Crystal record: Mg4In2SbAs (P4/mmm)

Mg4In2SbAs was built from Li2InSb (P4/mmm; itself made from LiPb by substitution) by making a 1 + 1 superlattice of Sb and As (110) planes (on the ordered crystal's own axes), then replacing Li by Mg.

The geometry is from PBEsol (GPAW, 550 eV cutoff) under symmetry constraints.

Computing times, on virtual CPUs of a shared server
Method | k-points | One run
PBEsol (GPAW) | 8×8×5 | 2.2 min on 4 CPUs
LAK (VASP) | 8×8×5 | not given
One run is the wall time to compute the 8-atom cell from scratch, at fixed geometry with those k-points, plus any analysis of its bands, orbitals and charges, which differs between methods.

A machine-learned potential finds that this structure, once disturbed, distorts and gains at least 21 meV per atom. The density of states is a broadened average over interpolated bands, and can be 20% or more from the value at the Fermi level itself. In a related crystal, the density of states at E_F still moved on a denser k-mesh.

Method | Formation energy (eV/atom) | Volume per atom (Å³) | Density of states at E_F (states/eV per atom)
PBEsol | −0.152 | 21.90 | 0.44

It has no band gap in PBEsol. Local-orbital revPBE in the program SIESTA disagrees on the volume per atom, giving 23.83 Å³. The machine-learned potential SevenNet-0 has no result, as it relaxes the parent to another structure.

The crystal is tetragonal (P4/mmm). Its primitive cell in POSCAR format:
Mg4In2SbAs
1.0
-4.6358 0 0
0 0 -4.6358
0 -8.1534 0
Mg In As Sb
4 2 1 1
Direct
0 0 0.7368
0.5 0.5 0.7368
0 0 0.2632
0.5 0.5 0.2632
0.5 0 0
0 0.5 0
0.5 0 0.5
0 0.5 0.5